Relaxed structures: TaSnSe4

In a sheet of TaSnSe4, every Ta atom was replaced by V, Nb or W. Each began in the structure of TaSnSe4, and the atoms and the in-plane lattice relaxed within its symmetry.

A sheet of TaSnSe4, relaxed in LDA (VASP):
6
Lattice="6.7185 0 0 0 3.558 0 0 0 16.1398" pbc="T T F"
Se 2.038 0 6.513
Se 5.661 1.779 6.531
Ta 0 0 8.07
Sn 3.359 1.779 8.07
Se 4.681 0 9.627
Se 1.058 1.779 9.609

A sheet of VSnSe4, unstable to distortion according to a learned potential, relaxed in LDA (VASP):
6
Lattice="6.5701 0 0 0 3.4028 0 0 0 16.0843" pbc="T T F"
Se 1.874 0 6.483
Se 5.558 1.701 6.554
V 0 0 8.042
Sn 3.285 1.701 8.042
Se 1.012 1.701 9.53
Se 4.696 0 9.601

A sheet of NbSnSe4, unstable to distortion according to a learned potential, relaxed in LDA (VASP):
6
Lattice="6.7244 0 0 0 3.5162 0 0 0 16.1428" pbc="T T F"
Se 2.032 0 6.5
Se 5.644 1.758 6.517
Nb 0 0 8.071
Sn 3.362 1.758 8.071
Se 4.693 0 9.643
Se 1.081 1.758 9.625

A sheet of WSnSe4, unstable to distortion according to a learned potential, relaxed in LDA (VASP):
6
Lattice="6.7854 0 0 0 3.4953 0 0 0 16.1311" pbc="T T F"
Se 1.941 0 6.526
Se 5.695 1.748 6.576
W 0 0 8.066
Sn 3.393 1.748 8.066
Se 4.845 0 9.605
Se 1.09 1.748 9.555

A sheet of VSnSe4, held on the lattice of TaSnSe4, relaxed in LDA (VASP):
6
Lattice="6.7176 0 0 0 3.5579 0 0 0 16.1398" pbc="T T F"
Se 1.92 0 6.564
Se 5.706 1.779 6.624
V 0 0 8.07
Sn 3.359 1.779 8.07
Se 1.012 1.779 9.516
Se 4.797 0 9.575
